Relaxed structures: Bi5SbTe6

Biaxial strain was applied to Bi5SbTe6 in the (0001) plane. Positive strain is tensile. The atoms and the rest of the lattice relaxed, so that the only stress is the imposed one.

Bi5SbTe6 (P3m1), -1.5% biaxial strain in the (0001) plane, relaxed in PBE+D3(BJ) (VASP):
{"group": "P3m1", "cell": {"a": 4.335, "c": 24.157}, "sites": [["Bi", "1a", 0, 0, 0.5328], ["Bi", "1b", "1/3", "2/3", 0.4611], ["Bi", "1b", "1/3", "2/3", 0.7077], ["Bi", "1c", "2/3", "1/3", 0.1276], ["Bi", "1c", "2/3", "1/3", 0.8765], ["Sb", "1a", 0, 0, 0.2914], ["Te", "1a", 0, 0, 0.0547], ["Te", "1a", 0, 0, 0.7914], ["Te", "1b", "1/3", "2/3", 0.2123], ["Te", "1b", "1/3", "2/3", 0.9492], ["Te", "1c", "2/3", "1/3", 0.3612], ["Te", "1c", "2/3", "1/3", 0.6341]]}

Bi5SbTe6 (P3m1), -0.75% biaxial strain in the (0001) plane, relaxed in PBE+D3(BJ) (VASP):
{"group": "P3m1", "cell": {"a": 4.368, "c": 23.959}, "sites": [["Bi", "1a", 0, 0, 0.5328], ["Bi", "1b", "1/3", "2/3", 0.4611], ["Bi", "1b", "1/3", "2/3", 0.7076], ["Bi", "1c", "2/3", "1/3", 0.1276], ["Bi", "1c", "2/3", "1/3", 0.8766], ["Sb", "1a", 0, 0, 0.2915], ["Te", "1a", 0, 0, 0.0547], ["Te", "1a", 0, 0, 0.7914], ["Te", "1b", "1/3", "2/3", 0.2123], ["Te", "1b", "1/3", "2/3", 0.9492], ["Te", "1c", "2/3", "1/3", 0.3612], ["Te", "1c", "2/3", "1/3", 0.6341]]}

Bi5SbTe6 (P3m1), +0.75% biaxial strain in the (0001) plane, relaxed in PBE+D3(BJ) (VASP):
{"group": "P3m1", "cell": {"a": 4.434, "c": 23.567}, "sites": [["Bi", "1a", 0, 0, 0.5328], ["Bi", "1b", "1/3", "2/3", 0.4612], ["Bi", "1b", "1/3", "2/3", 0.7076], ["Bi", "1c", "2/3", "1/3", 0.1274], ["Bi", "1c", "2/3", "1/3", 0.8768], ["Sb", "1a", 0, 0, 0.2916], ["Te", "1a", 0, 0, 0.0547], ["Te", "1a", 0, 0, 0.7914], ["Te", "1b", "1/3", "2/3", 0.2123], ["Te", "1b", "1/3", "2/3", 0.9492], ["Te", "1c", "2/3", "1/3", 0.3611], ["Te", "1c", "2/3", "1/3", 0.6342]]}

Bi5SbTe6 (P3m1), +1.5% biaxial strain in the (0001) plane, relaxed in PBE+D3(BJ) (VASP):
{"group": "P3m1", "cell": {"a": 4.467, "c": 23.364}, "sites": [["Bi", "1a", 0, 0, 0.5328], ["Bi", "1b", "1/3", "2/3", 0.4612], ["Bi", "1b", "1/3", "2/3", 0.7076], ["Bi", "1c", "2/3", "1/3", 0.1272], ["Bi", "1c", "2/3", "1/3", 0.8769], ["Sb", "1a", 0, 0, 0.2916], ["Te", "1a", 0, 0, 0.0546], ["Te", "1a", 0, 0, 0.7914], ["Te", "1b", "1/3", "2/3", 0.2122], ["Te", "1b", "1/3", "2/3", 0.9492], ["Te", "1c", "2/3", "1/3", 0.361], ["Te", "1c", "2/3", "1/3", 0.6343]]}

Bi5SbTe6 (P3m1), +1.5% biaxial strain in the (0001) plane, other dimensions held, relaxed in PBE+D3(BJ) (VASP):
{"group": "P3m1", "cell": {"a": 4.467, "c": 23.767}, "sites": [["Bi", "1a", 0, 0, 0.5323], ["Bi", "1b", "1/3", "2/3", 0.4617], ["Bi", "1b", "1/3", "2/3", 0.7078], ["Bi", "1c", "2/3", "1/3", 0.1279], ["Bi", "1c", "2/3", "1/3", 0.8761], ["Sb", "1a", 0, 0, 0.2913], ["Te", "1a", 0, 0, 0.0561], ["Te", "1a", 0, 0, 0.7912], ["Te", "1b", "1/3", "2/3", 0.2124], ["Te", "1b", "1/3", "2/3", 0.9476], ["Te", "1c", "2/3", "1/3", 0.3601], ["Te", "1c", "2/3", "1/3", 0.6354]]}
